Relaxed structures: VS2

The amount of Te in VS2 was varied, by putting it in place of one V atom in cells of 27 and 12 atoms. In each cell the atoms and the lattice relaxed.

Te substituting for V in VS2 (P-3m1), 11.1% Te, spin-polarized, relaxed in rVV10:
{"group": "R-3m", "cell": {"a": 9.982, "c": 17.269}, "sites": [["S", "18h", 0.0899, 0.5449, 0.7479], ["S", "18h", 0.109, 0.2181, 0.4203], ["S", "18h", 0.1103, 0.2206, 0.7494], ["Te", "3a", 0, 0, 0], ["V", "6c", 0, 0, 0.3304], ["V", "18f", 0, 0.356, 0]]}

Te substituting for V in VS2 (P-3m1), 25% Te, spin-polarized, relaxed in rVV10:
{"group": "P3m1", "cell": {"a": 7.01, "c": 5.643}, "sites": [["S", "1a", 0, 0, 0.2179], ["S", "1b", "1/3", "2/3", 0.743], ["S", "3d", 0.0195, 0.5097, 0.2573], ["S", "3d", 0.3045, 0.1522, 0.7498], ["Te", "1c", "2/3", "1/3", 0.9463], ["V", "3d", 0.1838, 0.3676, 0.0147]]}
